Computed properties of Cs2Sr2Cl3Br3 (P-4m2)

This crystal was modelled from Cs2Pb2Cl3Br3 (P-4m2; itself made from CsPbBr3 by substitution) by replacing Pb by Sr.

Method
PBEsol: plane-wave DFT (VASP), gave the structure
HSE06@PBE: hybrid DFT (GPAW), at the PBEsol geometry
PET-OMAD-S: machine-learned potential, relaxed for itself

Computing times, on virtual CPUs of a shared server
Method | k-points | One run
PBEsol (VASP) | 5×5×3 | not given
HSE06@PBE (GPAW) | 3×3×2 | 1.9 min on 4 CPUs
PET-OMAD-S | n/a | under 1 s on 1 CPU
One run is the wall time to compute the 10-atom cell from scratch, at fixed geometry with those k-points, plus any analysis of its bands, orbitals and charges, which differs between methods.

A machine-learned potential finds that this structure, once disturbed, distorts and gains at least 19 meV per atom. The formation energy's elemental references include the Br2 molecule.

Structure
{"space_group": "P-4m2 (No. 115)", "abc_angstrom": [5.77, 5.77, 11.524], "angles": [90, 90, 90], "sites": [["Cl", "2g", 0.5, 0, 0.2379], ["Cl", "1b", 0.5, 0.5, 0], ["Br", "2g", 0, 0.5, 0.25], ["Br", "1c", 0.5, 0.5, 0.5], ["Cs", "1a", 0, 0, 0], ["Cs", "1d", 0, 0, 0.5], ["Sr", "2f", 0.5, 0.5, 0.2421]]}

Sr has 3 Br at 2.89 to 2.97 and 3 Cl at 2.79 to 2.89 Å.

Properties
Method | Band gap (eV) | Formation energy (eV/atom) | Volume per atom (Å³) | Harmonic-mean electron mass (m_e)
PBEsol | 4.50 | −2.217 | 38.37 | 0.382
HSE06@PBE | 5.79 | n/a | n/a | n/a
PET-OMAD-S | n/a | −2.215 | 38.20 | n/a

In PBEsol the gap is indirect; the valence edge is mainly Br p and Cl p; the conduction edge is mainly Br s, Cs s and Cl s.

Stability
At 0 K, PET-OMAD-S finds a vibration that is very soft or unstable.